Relaxed structures: Ag6SiSO8

In Ag6SiSO8, one Ag atom in 12 (4-fold site) was replaced by Mn or Au. All runs used one cell of 32 atoms, in which the atoms and the lattice relaxed.

Mn substituting for Ag (4-fold site) in Ag6SiSO8 (I41/amd), 1 in 12, spin-polarized, relaxed in r2SCAN:
32
Lattice="0 -6.9444 0 -6.8681 0 -0.0226 3.4037 -3.4722 -9.2493" pbc="T T T"
Si -0.023 -6.945 -9.048
O -3.584 -9.214 -8.855
O -3.584 -4.676 -8.855
Ag 0.005 -3.472 -8.881
O -1.412 -6.945 -8.166
O 1.326 -6.945 -8.118
Ag -1.477 -8.792 -6.979
Ag 1.401 -8.817 -6.984
Ag -1.477 -5.097 -6.979
Ag 1.401 -5.072 -6.984
O -3.495 -8.16 -5.624
O -3.495 -5.729 -5.624
O -1.386 -3.472 -5.487
O 1.336 -3.472 -5.478
S -3.502 -6.945 -4.794
Si -0.026 -3.472 -4.57
Ag -3.47 -3.472 -4.323
O -4.718 -6.945 -3.917
O -2.293 -6.945 -3.909
Mn -0.085 -6.945 -3.726
O -0.025 -4.851 -3.636
O -0.025 -2.094 -3.636
Ag -4.99 -4.848 -2.314
Ag -1.92 -4.832 -2.326
Ag -4.99 -2.096 -2.314
Ag -1.92 -2.113 -2.326
O -0.856 -6.945 -1.58
O -5.417 -6.945 -1.031
O -3.412 -4.844 -0.715
O -3.412 -2.101 -0.715
S 0.095 -6.945 -0.408
Ag -0.003 -3.472 -0.288

Mn substituting for Ag (4-fold site) in Ag6SiSO8 (I41/amd), 1 in 12, spin-polarized, relaxed in PBEsol:
32
Lattice="0 -6.8976 0 -6.817 0 -0.0195 3.3822 -3.4488 -9.1788" pbc="T T T"
Si -0.018 -6.898 -8.994
O -3.543 -9.135 -8.752
O -3.543 -4.661 -8.752
Ag -0.024 -3.449 -8.771
O -1.418 -6.898 -8.108
O 1.347 -6.898 -8.068
Ag 1.386 -8.757 -6.942
Ag -1.446 -8.717 -6.916
Ag -1.446 -5.079 -6.916
Ag 1.386 -5.038 -6.942
O -3.469 -8.121 -5.59
O -3.469 -5.675 -5.59
O -1.399 -3.449 -5.459
O 1.354 -3.449 -5.45
S -3.478 -6.898 -4.755
Si -0.023 -3.449 -4.546
Ag -3.442 -3.449 -4.253
O -4.7 -6.898 -3.872
O -2.265 -6.898 -3.863
Mn -0.089 -6.898 -3.695
O -0.023 -4.834 -3.606
O -0.023 -2.064 -3.606
Ag -4.972 -4.813 -2.288
Ag -1.884 -4.796 -2.3
Ag -4.972 -2.085 -2.288
Ag -1.884 -2.102 -2.3
O -0.864 -6.898 -1.558
O -5.357 -6.898 -1.02
O -3.388 -4.834 -0.735
O -3.388 -2.064 -0.735
S 0.099 -6.898 -0.384
Ag -0.004 -3.449 -0.355

Au substituting for Ag (4-fold site) in Ag6SiSO8 (I41/amd), 1 in 12, relaxed in r2SCAN:
32
Lattice="0 -6.8744 0 -6.9756 0 0 3.4878 -3.4372 -9.0415" pbc="T T T"
S -3.488 -3.437 -8.984
Ag 0 -3.437 -8.762
O -1.367 -6.874 -8.174
O 1.367 -6.874 -8.174
O -3.488 -9.098 -8.126
O -3.488 -4.651 -8.126
Ag -1.445 -8.55 -6.77
Ag 1.445 -8.55 -6.77
Ag -1.445 -5.199 -6.77
Ag 1.445 -5.199 -6.77
O -1.36 -3.437 -5.472
O 1.36 -3.437 -5.472
O -3.488 -8.086 -5.326
O -3.488 -5.663 -5.326
Au 0 -6.874 -4.969
Si 0 -3.437 -4.551
S -3.488 -6.874 -4.467
Ag -3.488 -3.437 -4.24
O -4.698 -6.874 -3.607
O -2.278 -6.874 -3.607
O 0 -4.795 -3.616
O 0 -2.08 -3.616
Ag -5.252 -4.867 -2.269
Ag -1.724 -4.867 -2.269
Ag -5.252 -2.007 -2.269
Ag -1.724 -2.007 -2.269
O -3.488 -4.795 -0.971
O -3.488 -2.08 -0.971
O -5.762 -6.874 -0.797
O -1.214 -6.874 -0.797
Ag 0 -3.437 -0.308
Si -3.488 -3.437 -0.048

Au substituting for Ag (4-fold site) in Ag6SiSO8 (I41/amd), 1 in 12, relaxed in PBEsol:
32
Lattice="0 -6.7998 0 -6.8845 0 0 3.4423 -3.3999 -9.0223" pbc="T T T"
S -3.442 -3.4 -8.977
Ag 0 -3.4 -8.67
O -3.442 -8.979 -8.114
O -1.38 -6.8 -8.146
O 1.38 -6.8 -8.146
O -3.442 -4.621 -8.114
Ag -1.422 -8.467 -6.761
Ag 1.422 -8.467 -6.761
Ag -1.422 -5.133 -6.761
Ag 1.422 -5.133 -6.761
O -1.374 -3.4 -5.457
O 1.374 -3.4 -5.457
O -3.442 -8.019 -5.33
O -3.442 -5.58 -5.33
Au 0 -6.8 -4.99
S -3.442 -6.8 -4.468
Si 0 -3.4 -4.536
Ag -3.442 -3.4 -4.163
O -4.659 -6.8 -3.601
O -2.225 -6.8 -3.601
O 0 -4.77 -3.599
O 0 -2.029 -3.599
Ag -5.177 -4.808 -2.263
Ag -1.707 -4.808 -2.263
Ag -5.177 -1.991 -2.263
Ag -1.707 -1.991 -2.263
O -3.442 -4.772 -0.963
O -3.442 -2.028 -0.963
O -5.663 -6.8 -0.814
O -1.221 -6.8 -0.814
Ag 0 -3.4 -0.371
Si -3.442 -3.4 -0.039
